Crystal record: Cu3PTe2S2 (Pc)

Cu3PTe2S2 was built from Ag3PS4 (Pmn21) by replacing 50% of the S by Te in an ordered pattern, then replacing Ag by Cu.

Method
We optimised the atoms and lattice with plane-wave PBEsol in VASP, keeping the symmetry. We then ran the hybrid HSE06 (VASP) on the result.

Computing times, on virtual CPUs of a shared AMD EPYC server
Method | k-points | One run
PBEsol (VASP) | 3×4×4 | 3.4 min on 6 CPUs
HSE06 (VASP) | 2×2×2 | 4.5 min on 16 CPUs
One run is the wall time to compute the 16-atom cell from scratch, at fixed geometry with those k-points, plus any analysis of its bands, orbitals and charges, which differs between methods.

Spin-orbit coupling is left out of the properties listed below, though the crystal holds Te. The formation energy's elemental references include orthorhombic P and the S8 molecule.

Structure
{"space_group": "Pc (No. 7)", "abc_angstrom": [6.348, 6.745, 9.895], "angles": [90, 128.98, 90], "sites": [["P", "2a", 0.4362, 0.183, 0.9805], ["Te", "2a", 0.5945, 0.1608, 0.4983], ["S", "2a", 0.1208, 0.1795, 0.0014], ["Te", "2a", 0.844, 0.3488, 0.247], ["S", "2a", 0.3417, 0.6809, 0.2534], ["Cu", "2a", 0.01, 0.1338, 0.516], ["Cu", "2a", 0.7156, 0.6967, 0.2754], ["Cu", "2a", 0.2228, 0.3581, 0.2278]]}

Cu has 2 S at 2.24 to 2.30 and 2 Te at 2.53 to 2.60 Å.

Properties
Property | PBEsol | HSE06
Band gap (eV) | 0.09 | 0.87
Formation energy (eV/atom) | −0.117 | n/a
Volume per atom (Å³) | 20.58 | n/a

The machine-learned potential PET-OMat-S+D3(BJ) has no result, as it relaxes the parent to another structure.